Relaxed structures: Rb2NaRhF6

In Rb2NaRhF6, every Na atom was replaced by K or Ag. Each began in the structure of Rb2NaRhF6, and the atoms and the lattice relaxed within its symmetry.

Rb2NaRhF6 (Fm-3m), relaxed in HSE06 (VASP):
{"group": "Fm-3m", "cell": {"a": 8.547}, "sites": [["F", "24e", 0, 0, 0.2681], ["Na", "4a", 0, 0, 0], ["Rb", "8c", 0.25, 0.25, 0.25], ["Rh", "4b", 0, 0, 0.5]]}

Rb2NaRhF6 (Fm-3m), relaxed in rev-vdW-DF2 (Quantum ESPRESSO):
{"group": "Fm-3m", "cell": {"a": 8.523}, "sites": [["F", "24e", 0, 0, 0.2656], ["Na", "4a", 0, 0, 0], ["Rb", "8c", 0.25, 0.25, 0.25], ["Rh", "4b", 0, 0, 0.5]]}

Rb2NaRhF6 (Fm-3m), relaxed in LDA (SIESTA):
{"group": "Fm-3m", "cell": {"a": 8.26}, "sites": [["F", "24e", 0, 0, 0.2627], ["Na", "4a", 0, 0, 0], ["Rb", "8c", 0.25, 0.25, 0.25], ["Rh", "4b", 0, 0, 0.5]]}

Rb2KRhF6 (Fm-3m), relaxed in HSE06 (VASP):
{"group": "Fm-3m", "cell": {"a": 8.977}, "sites": [["F", "24e", 0, 0, 0.2798], ["K", "4a", 0, 0, 0], ["Rb", "8c", 0.25, 0.25, 0.25], ["Rh", "4b", 0, 0, 0.5]]}

Rb2KRhF6 (Fm-3m), relaxed in PBEsol (VASP):
{"group": "Fm-3m", "cell": {"a": 8.877}, "sites": [["F", "24e", 0, 0, 0.2775], ["K", "4a", 0, 0, 0], ["Rb", "8c", 0.25, 0.25, 0.25], ["Rh", "4b", 0, 0, 0.5]]}

Rb2KRhF6 (Fm-3m), relaxed in r2SCAN (VASP):
{"group": "Fm-3m", "cell": {"a": 8.903}, "sites": [["F", "24e", 0, 0, 0.2772], ["K", "4a", 0, 0, 0], ["Rb", "8c", 0.25, 0.25, 0.25], ["Rh", "4b", 0, 0, 0.5]]}

Rb2KRhF6 (Fm-3m), relaxed in rev-vdW-DF2 (Quantum ESPRESSO):
{"group": "Fm-3m", "cell": {"a": 8.925}, "sites": [["F", "24e", 0, 0, 0.277], ["K", "4a", 0, 0, 0], ["Rb", "8c", 0.25, 0.25, 0.25], ["Rh", "4b", 0, 0, 0.5]]}

Rb2KRhF6 (Fm-3m), relaxed in LDA (SIESTA):
{"group": "Fm-3m", "cell": {"a": 8.658}, "sites": [["F", "24e", 0, 0, 0.2745], ["K", "4a", 0, 0, 0], ["Rb", "8c", 0.25, 0.25, 0.25], ["Rh", "4b", 0, 0, 0.5]]}

Rb2AgRhF6 (Fm-3m), relaxed in rev-vdW-DF2 (Quantum ESPRESSO):
{"group": "Fm-3m", "cell": {"a": 8.704}, "sites": [["Ag", "4a", 0, 0, 0], ["F", "24e", 0, 0, 0.2695], ["Rb", "8c", 0.25, 0.25, 0.25], ["Rh", "4b", 0, 0, 0.5]]}

Rb2AgRhF6 (Fm-3m), relaxed in LDA (SIESTA):
{"group": "Fm-3m", "cell": {"a": 8.458}, "sites": [["Ag", "4a", 0, 0, 0], ["F", "24e", 0, 0, 0.2669], ["Rb", "8c", 0.25, 0.25, 0.25], ["Rh", "4b", 0, 0, 0.5]]}
